Pb2CdSnTe4 (Cccm)

This crystal was built from Pb2CdSnTe4 (I4/mmm; itself made from PbTe by substitution) by rearranging the Cd and Pb atoms into a pattern of space group Cccm.

Method
VASP relaxed the cell in r2SCAN, with PBE PAW potentials (Cd, Sn_d, Te, Pb_d), a 450 eV cutoff, Gaussian smearing of 0.1 eV. A copy was also relaxed with PBEsol (VASP) and the machine-learned potential PET-OMat-S.

Computing times, on virtual CPUs of a shared Intel Xeon server
Method | k-points | One run
r2SCAN (VASP) | 4×4×4 | not given
r2SCAN (GPAW) | 4×4×4 | 11 min on 8 CPUs
PBEsol (VASP) | 4×4×4 | not given
LAK (VASP) | 4×4×4 | not given
HSE06 (VASP) | 4×4×4 | not given
HSEsol (VASP) | 4×4×4 | not given
PET-OMat-S | n/a | under 1 s on 1 CPU
One run is the wall time to compute the 16-atom cell from scratch, at fixed geometry with those k-points, plus any analysis of its bands, orbitals and charges, which differs between methods. HSE06 (VASP) takes its exact exchange from every second k-point along each axis. HSEsol (VASP) takes its exact exchange from every second k-point along each axis.

The density of states is a broadened average over interpolated bands, and can be 20% or more from the value at the Fermi level itself.

Structure
The crystal is orthorhombic (Cccm). Its primitive cell in extended XYZ format, in Å:
16
Lattice="-3.1881 3.1881 -6.3818 3.1881 -3.1881 -6.3818 -6.3803 -6.3803 0" pbc="T T T"
Pb 0 0 0
Pb -3.19 -3.19 -6.382
Pb -0.001 -3.189 -3.191
Pb -3.191 -6.379 -3.191
Sn 0 0 -6.382
Sn -3.19 -3.19 0
Te -3.191 -6.379 -6.469
Te -3.189 -0.001 -6.295
Te -6.379 -3.191 -6.295
Te -0.001 -3.189 -6.469
Te -0.091 0.091 -3.233
Te -3.099 -3.281 -9.615
Te 0.091 -0.091 -9.53
Te -3.281 -3.099 -3.149
Cd -6.379 -3.191 -3.191
Cd -3.189 -0.001 -3.191

Properties
Formation energy (eV/atom): r2SCAN gives −0.413, PBEsol gives −0.317, PET-OMat-S gives −0.348
Volume per atom (Å³): r2SCAN gives 32.45, PBEsol gives 31.16, PET-OMat-S gives 33.11
Bulk modulus (GPa): PET-OMat-S gives 40
Density of states within 0.4 eV of E_F (states/eV per atom): r2SCAN gives 0.07, PBEsol gives 0.13

It has no band gap in r2SCAN. It has none in HSE06 or HSEsol either.

Stability
At 0 K, PET-OMat-S finds a vibration that is very soft or unstable.